Orthorhombic BaCaNb2O6 from first principles

BaCaNb2O6 was built from BaSrTi2O6 (Pmm2; itself made from BaTiO3 by substitution) by replacing Sr by Ca, then replacing Ti by Nb.

How was it computed?
We optimised the atoms and lattice with plane-wave PBEsol in VASP, keeping the symmetry. For comparison we relaxed it with the machine-learned potential MACE-MPA-0.

Computing times, on virtual CPUs of a shared server
Method | k-points | One run
PBEsol (VASP) | 8×6×5 | 4.4 min on 1 CPU
MACE-MPA-0 | n/a | under 1 s on 1 CPU
One run is the wall time to compute the 10-atom cell from scratch, at fixed geometry with those k-points, plus any analysis of its bands, orbitals and charges, which differs between methods.

A machine-learned potential finds that this structure, once disturbed, distorts and gains at least 8 meV per atom. The density of states is a broadened average over interpolated bands, and can be 20% or more from the value at the Fermi level itself.

Where are the atoms?
The crystal is orthorhombic (Pmm2). Its primitive cell in POSCAR format:
BaCaNb2O6
1.0
4.0214 0 0
0 5.6983 0
0 0 5.729
O Nb Ca Ba
6 2 1 1
Direct
0.5 0.246 0.7464
0.5 0.754 0.7464
0 0 0.4822
0.5 0.757 0.2357
0.5 0.243 0.2357
0 0.5 0.9943
0.5 0 0.4958
0.5 0.5 0.9913
0 0 0.0345
0 0.5 0.4975

What does the calculation predict?
Property | PBEsol | MACE-MPA-0
Formation energy (eV/atom) | −2.919 | −2.858
Volume per atom (Å³) | 13.13 | 13.77
Density of states at E_F (states/eV per atom) | 0.25 | n/a

It has no band gap in PBEsol, and the states at the Fermi level are mainly Nb d.

What is known of its stability?
At 0 K, MACE-MPA-0 finds it unstable, with imaginary vibration at the zone centre (down to 85i cm⁻¹).